Relaxed structures: Hf2TiS2Se4

Biaxial strain was applied to Hf2TiS2Se4 in the (0001) plane. Positive strain is tensile. The atoms and the rest of the lattice relaxed, so that the only stress is the imposed one.

Hf2TiS2Se4 (P3m1), -1.5% biaxial strain in the (0001) plane, relaxed in r2SCAN+D3(BJ):
{"group": "P3m1", "cell": {"a": 3.591, "c": 18.252}, "sites": [["Hf", "1a", 0, 0, 0.6641], ["Hf", "1a", 0, 0, 0.999], ["S", "1b", "1/3", "2/3", 0.7438], ["S", "1c", "2/3", "1/3", 0.5845], ["Se", "1b", "1/3", "2/3", 0.088], ["Se", "1b", "1/3", "2/3", 0.419], ["Se", "1c", "2/3", "1/3", 0.2547], ["Se", "1c", "2/3", "1/3", 0.9101], ["Ti", "1a", 0, 0, 0.3368]]}

Hf2TiS2Se4 (P3m1), -1.5% biaxial strain in the (0001) plane, relaxed in rVV10:
{"group": "P3m1", "cell": {"a": 3.629, "c": 18.305}, "sites": [["Hf", "1a", 0, 0, 0.6643], ["Hf", "1a", 0, 0, 0.9984], ["S", "1b", "1/3", "2/3", 0.7449], ["S", "1c", "2/3", "1/3", 0.5839], ["Se", "1b", "1/3", "2/3", 0.089], ["Se", "1b", "1/3", "2/3", 0.4209], ["Se", "1c", "2/3", "1/3", 0.2536], ["Se", "1c", "2/3", "1/3", 0.9077], ["Ti", "1a", 0, 0, 0.3373]]}

Hf2TiS2Se4 (P3m1), -3% biaxial strain in the (0001) plane, relaxed in r2SCAN+D3(BJ):
{"group": "P3m1", "cell": {"a": 3.536, "c": 18.371}, "sites": [["Hf", "1a", 0, 0, 0.6642], ["Hf", "1a", 0, 0, 0.9989], ["S", "1b", "1/3", "2/3", 0.7447], ["S", "1c", "2/3", "1/3", 0.5838], ["Se", "1b", "1/3", "2/3", 0.0885], ["Se", "1b", "1/3", "2/3", 0.4197], ["Se", "1c", "2/3", "1/3", 0.2541], ["Se", "1c", "2/3", "1/3", 0.9092], ["Ti", "1a", 0, 0, 0.3369]]}

Hf2TiS2Se4 (P3m1), -3% biaxial strain in the (0001) plane, relaxed in rVV10:
{"group": "P3m1", "cell": {"a": 3.574, "c": 18.445}, "sites": [["Hf", "1a", 0, 0, 0.6644], ["Hf", "1a", 0, 0, 0.9983], ["S", "1b", "1/3", "2/3", 0.7457], ["S", "1c", "2/3", "1/3", 0.5832], ["Se", "1b", "1/3", "2/3", 0.0896], ["Se", "1b", "1/3", "2/3", 0.4215], ["Se", "1c", "2/3", "1/3", 0.2531], ["Se", "1c", "2/3", "1/3", 0.907], ["Ti", "1a", 0, 0, 0.3374]]}

Hf2TiS2Se4 (P3m1), -4.5% biaxial strain in the (0001) plane, relaxed in r2SCAN+D3(BJ):
{"group": "P3m1", "cell": {"a": 3.482, "c": 18.477}, "sites": [["Hf", "1a", 0, 0, 0.6643], ["Hf", "1a", 0, 0, 0.9987], ["S", "1b", "1/3", "2/3", 0.7456], ["S", "1c", "2/3", "1/3", 0.5831], ["Se", "1b", "1/3", "2/3", 0.0892], ["Se", "1b", "1/3", "2/3", 0.4204], ["Se", "1c", "2/3", "1/3", 0.2534], ["Se", "1c", "2/3", "1/3", 0.9083], ["Ti", "1a", 0, 0, 0.337]]}

Hf2TiS2Se4 (P3m1), -4.5% biaxial strain in the (0001) plane, relaxed in rVV10:
{"group": "P3m1", "cell": {"a": 3.518, "c": 18.591}, "sites": [["Hf", "1a", 0, 0, 0.6644], ["Hf", "1a", 0, 0, 0.9981], ["S", "1b", "1/3", "2/3", 0.7464], ["S", "1c", "2/3", "1/3", 0.5825], ["Se", "1b", "1/3", "2/3", 0.0902], ["Se", "1b", "1/3", "2/3", 0.4222], ["Se", "1c", "2/3", "1/3", 0.2526], ["Se", "1c", "2/3", "1/3", 0.9061], ["Ti", "1a", 0, 0, 0.3375]]}

Hf2TiS2Se4 (P3m1), -4.5% biaxial strain in the (0001) plane, other dimensions held, relaxed in r2SCAN+D3(BJ):
{"group": "P3m1", "cell": {"a": 3.482, "c": 18.127}, "sites": [["Hf", "1a", 0, 0, 0.6641], ["Hf", "1a", 0, 0, 0.9987], ["S", "1b", "1/3", "2/3", 0.7468], ["S", "1c", "2/3", "1/3", 0.5816], ["Se", "1b", "1/3", "2/3", 0.0906], ["Se", "1b", "1/3", "2/3", 0.4219], ["Se", "1c", "2/3", "1/3", 0.2523], ["Se", "1c", "2/3", "1/3", 0.9068], ["Ti", "1a", 0, 0, 0.3372]]}

Hf2TiS2Se4 (P3m1), -4.5% biaxial strain in the (0001) plane, other dimensions held, relaxed in rVV10:
{"group": "P3m1", "cell": {"a": 3.518, "c": 18.156}, "sites": [["Hf", "1a", 0, 0, 0.6642], ["Hf", "1a", 0, 0, 0.9982], ["S", "1b", "1/3", "2/3", 0.7479], ["S", "1c", "2/3", "1/3", 0.5807], ["Se", "1b", "1/3", "2/3", 0.0921], ["Se", "1b", "1/3", "2/3", 0.4238], ["Se", "1c", "2/3", "1/3", 0.2511], ["Se", "1c", "2/3", "1/3", 0.9044], ["Ti", "1a", 0, 0, 0.3376]]}
